Relaxed structures: Mg2VO4

In Mg2VO4, a fraction x of the Mg atoms was replaced by Zn. Every composition used one cell of 14 atoms with 4 of these sites, and the atoms and the lattice relaxed.

Mg2VO4 (Fd-3m), spin-polarized, relaxed in r2SCAN (VASP):
{"group": "Fd-3m", "origin": 2, "cell": {"a": 8.322}, "sites": [["Mg", "16c", 0, 0, 0], ["O", "32e", 0.0012, 0.0012, 0.2488], ["V", "8b", 0.125, 0.125, 0.625]]}

Mg3ZnV2O8 (R-3m), spin-polarized, relaxed in PBEsol (VASP):
{"group": "R-3m", "cell": {"a": 5.928, "c": 14.305}, "sites": [["Mg", "9d", 0, 0.5, 0.5], ["O", "6c", 0, 0, 0.2483], ["O", "18h", 0.0011, 0.5006, 0.2493], ["V", "6c", 0, 0, 0.3756], ["Zn", "3a", 0, 0, 0]]}

MgZnVO4 (Imma), spin-polarized, relaxed in PBEsol (VASP):
{"group": "Imma", "cell": {"a": 5.867, "b": 5.97, "c": 8.33}, "sites": [["Mg", "4b", 0, 0, 0.5], ["O", "8h", 0, 0.0034, 0.2499], ["O", "8i", 0.247, 0.25, 0.5003], ["V", "4e", 0, 0.25, 0.1255], ["Zn", "4d", 0.25, 0.25, 0.75]]}

MgZn3V2O8 (R-3m), spin-polarized, relaxed in PBEsol (VASP):
{"group": "R-3m", "cell": {"a": 5.899, "c": 14.597}, "sites": [["Mg", "3b", 0, 0, 0.5], ["O", "6c", 0, 0, 0.2482], ["O", "18h", 0.0011, 0.5006, 0.2494], ["V", "6c", 0, 0, 0.1251], ["Zn", "9e", 0, 0.5, 0]]}

Zn2VO4 (Fd-3m), spin-polarized, relaxed in PBEsol (VASP):
{"group": "Fd-3m", "origin": 2, "cell": {"a": 8.384}, "sites": [["O", "32e", 0.0005, 0.0005, 0.2495], ["V", "8a", 0.125, 0.125, 0.125], ["Zn", "16d", 0, 0, 0.5]]}
